Orthorhombic Zr2Ni3Si4 from first principles

The starting structure is Materials Project mp-1189144.

VASP relaxed the atoms and the lattice in PBE, with PBE PAW potentials (Si, Ni_pv, Zr_sv), a 520 eV cutoff, Gaussian smearing of 0.1 eV and 6×6×4 k-points along the computed cell's own vectors. The spins are collinear and spin–orbit coupling is left out, so no moment has an orbital part. An atom's moment is the part within a sphere round it, so the atoms' moments needn't add up to the cell's.

Computing times, on virtual CPUs of a shared server
Method | k-points | Work | Runs | Total CPU time
PBE (VASP) | 6×6×4 | 1 cell of 18 atoms, relaxed | 5 | 4.7 h
A total includes any relaxation, mostly from another method's geometry, and further runs for band edges, spin states, other properties or references, whose cells and meshes can differ.

The PBE formation energy is against the pure elements, each relaxed by the same method, and has no fitted corrections. In a test on known compounds, such values lay typically 0.05 eV per atom from measured enthalpies, and over 0.18 in one case of ten. It doesn't show whether the crystal is stable against other compounds.

The crystal is orthorhombic, Cmce (No. 64), with a = 5.206 Å, b = 13.775 Å, c = 6.901 Å. These and the sites are of the conventional cell, and the computed one has 18 atoms.

Element | Site | Position | Spin moment in PBE (μB)
Si | 8e | 1/4, 0.4389, 1/4 | 0.00
Si | 8f | 0, 0.1823, 0.0231 | 0.00
Ni | 4a | 0, 0, 0 | 0.00
Ni | 8e | 1/4, 0.2726, 1/4 | 0.00
Zr | 8f | 0, 0.1044, 0.4022 | 0.00

Net spin moment of the 18-atom cell: PBE gives 0.00 μB
Formation energy: PBE gives −0.802 eV/atom
Volume: PBE gives 13.75 Å³ per atom

In PBE the state given has no atom with a moment of 0.1 μB or more, and no gap or one of under 0.1 eV. Its spins started with sizes of 1.5 μB on Ni. The crystal was first relaxed from a start with parallel spins, and two other patterns of signs were then tried at that geometry. Both ended with much the same moments as the first. An order that wasn't tried may lie lower. The relaxation kept the symmetry of the atoms and their starting spins. Any distortions of under 0.02 Å were then averaged out.